Relaxed structures: MgRhZn

The outermost plane of Mg on both faces of a (001) film of MgRhZn was replaced by Ag, Cd or In. The film has 12 atoms in its cell. They relaxed, at the in-plane lattice that an earlier step gave it.

A (001) film of MgRhZn, about 14 Å thick (on the ordered crystal's own axes), relaxed in PBEsol (Quantum ESPRESSO):
12
Lattice="3.7389 0 0 0 3.7389 0 0 0 24.6002" pbc="T T F"
Mg 1.869 1.869 6.485
Rh 0 0 7.218
Zn 1.869 0 8.898
Zn 0 1.869 8.898
Rh 0 0 10.601
Mg 1.869 1.869 11.316
Mg 0 0 13.284
Rh 1.869 1.869 14
Zn 1.869 0 15.702
Zn 0 1.869 15.702
Rh 1.869 1.869 17.383
Mg 0 0 18.116

A (001) film of MgRhZn, about 14 Å thick (on the ordered crystal's own axes), relaxed in r2SCAN (VASP):
12
Lattice="3.7389 0 0 0 3.7389 0 0 0 24.6002" pbc="T T F"
Mg 1.869 1.869 6.435
Rh 0 0 7.171
Zn 1.869 0 8.869
Zn 0 1.869 8.869
Rh 0 0 10.585
Mg 1.869 1.869 11.325
Mg 0 0 13.275
Rh 1.869 1.869 14.015
Zn 1.869 0 15.731
Zn 0 1.869 15.731
Rh 1.869 1.869 17.429
Mg 0 0 18.165

A (001) film of MgRhZn, about 14 Å thick (on the ordered crystal's own axes), with Ag for the outermost Mg, relaxed in PBEsol (Quantum ESPRESSO):
12
Lattice="3.7389 0 0 0 3.7389 0 0 0 24.6367" pbc="T T F"
Ag 1.869 1.869 6.822
Rh 0 0 7.241
Zn 1.869 0 8.919
Zn 0 1.869 8.919
Rh 0 0 10.646
Mg 1.869 1.869 11.326
Mg 0 0 13.31
Rh 1.869 1.869 13.991
Zn 1.869 0 15.717
Zn 0 1.869 15.717
Rh 1.869 1.869 17.396
Ag 0 0 17.815

A (001) film of MgRhZn, about 14 Å thick (on the ordered crystal's own axes), with Ag for the outermost Mg, relaxed in r2SCAN (VASP):
12
Lattice="3.7389 0 0 0 3.7389 0 0 0 24.6367" pbc="T T F"
Ag 1.869 1.869 6.74
Rh 0 0 7.221
Zn 1.869 0 8.906
Zn 0 1.869 8.906
Rh 0 0 10.643
Mg 1.869 1.869 11.331
Mg 0 0 13.306
Rh 1.869 1.869 13.993
Zn 1.869 0 15.731
Zn 0 1.869 15.731
Rh 1.869 1.869 17.416
Ag 0 0 17.897

A (001) film of MgRhZn, about 14 Å thick (on the ordered crystal's own axes), with Cd for the outermost Mg, relaxed in PBEsol (Quantum ESPRESSO):
12
Lattice="3.7389 0 0 0 3.7389 0 0 0 24.6367" pbc="T T F"
Cd 1.869 1.869 6.47
Rh 0 0 7.229
Zn 1.869 0 8.916
Zn 0 1.869 8.916
Rh 0 0 10.609
Mg 1.869 1.869 11.343
Mg 0 0 13.294
Rh 1.869 1.869 14.027
Zn 1.869 0 15.72
Zn 0 1.869 15.72
Rh 1.869 1.869 17.408
Cd 0 0 18.167

A (001) film of MgRhZn, about 14 Å thick (on the ordered crystal's own axes), with Cd for the outermost Mg, relaxed in r2SCAN (VASP):
12
Lattice="3.7389 0 0 0 3.7389 0 0 0 24.6367" pbc="T T F"
Cd 1.869 1.869 6.361
Rh 0 0 7.189
Zn 1.869 0 8.887
Zn 0 1.869 8.887
Rh 0 0 10.595
Mg 1.869 1.869 11.351
Mg 0 0 13.286
Rh 1.869 1.869 14.042
Zn 1.869 0 15.749
Zn 0 1.869 15.749
Rh 1.869 1.869 17.448
Cd 0 0 18.276

A (001) film of MgRhZn, about 14 Å thick (on the ordered crystal's own axes), with In for the outermost Mg, relaxed in PBEsol (Quantum ESPRESSO):
12
Lattice="3.7389 0 0 0 3.7389 0 0 0 24.6367" pbc="T T F"
In 1.869 1.869 6.436
Rh 0 0 7.161
Zn 1.869 0 8.925
Zn 0 1.869 8.925
Rh 0 0 10.608
Mg 1.869 1.869 11.342
Mg 0 0 13.295
Rh 1.869 1.869 14.029
Zn 1.869 0 15.712
Zn 0 1.869 15.712
Rh 1.869 1.869 17.476
In 0 0 18.201

A (001) film of MgRhZn, about 14 Å thick (on the ordered crystal's own axes), with In for the outermost Mg, relaxed in r2SCAN (VASP):
12
Lattice="3.7389 0 0 0 3.7389 0 0 0 24.6367" pbc="T T F"
In 1.869 1.869 6.364
Rh 0 0 7.124
Zn 1.869 0 8.902
Zn 0 1.869 8.902
Rh 0 0 10.594
Mg 1.869 1.869 11.35
Mg 0 0 13.286
Rh 1.869 1.869 14.043
Zn 1.869 0 15.735
Zn 0 1.869 15.735
Rh 1.869 1.869 17.512
In 0 0 18.273
